Computed properties of SbAsFeGaO6 (R3)

This crystal was modelled from Sb2FeGaO6 (R3; itself made from BiFeO3 by substitution) by making a 1 + 1 superlattice of Sb and As (0001) planes.

Structure relaxed by PBE in our DFT code. Also run on that structure: the hybrid HSE03 (VASP). Relaxed separately: the machine-learned potential MACE-MPA-0.

Computing times, on virtual CPUs of a shared Intel Xeon (Granite Rapids) server
Method | k-points | One run
PBE (our DFT code) | 6×6×6 | 87 s on 2 CPUs
r2SCAN (VASP) | 6×6×6 | not given
HSE03 (VASP) | 3×3×3 | not given
MACE-MPA-0 | n/a | under 1 s on 1 CPU
One run is the wall time to compute the 10-atom cell from scratch, at fixed geometry with those k-points, plus any analysis of its bands, orbitals and charges, which differs between methods.

A machine-learned potential finds that this structure, once disturbed, distorts and gains at least 6 meV per atom. The relaxed crystal lies within 0.1 Å of the higher symmetry R3m. In a test of crystals so near a higher symmetry, about one in twenty had stopped over 1 meV per atom short of its minimum. The HSE03 k-mesh misses a band edge, which was reached by a step of 0.10 eV along the PBE bands. Bulk SbAsFeGaO6 (1 + 1 superlattice) was computed with parallel spins. At its relaxed geometry under PBE, the lower of two antiparallel starts ends about 55 meV per magnetic atom lower, so the moment, gap and stability given are not the ground state's.

The crystal is trigonal (R3). Its primitive cell in fractional coordinates:
a, b, c = 5.606, 5.606, 5.916 Å; α, β, γ = 118.28°, 61.72°, 120°
O 0.4185 0.0408 0.6672
O 0.9592 0.0449 0.6672
O 0.9551 0.5815 0.6672
O 0.452 0.5446 0.1749
O 0.4554 0.0823 0.1749
O 0.9177 0.548 0.1749
Fe 0.729 0.271 0.8129
Ga 0.2139 0.7861 0.3583
As 0.536 0.464 0.3919
Sb 0.017 0.983 0.9489

Band gap (eV): PBE gives 0.51, HSE03 gives 2.68
Formation energy (eV/atom): PBE gives −1.288
Spin moment per atom (μB): PBE gives 0.50, HSE03 gives 0.50
Volume per atom (Å³): PBE gives 13.48, MACE-MPA-0 gives 13.69

In PBE the valence edge is mainly O p and Fe d; the conduction edge is mainly Fe d.

At 0 K, MACE-MPA-0 finds it unstable against strain.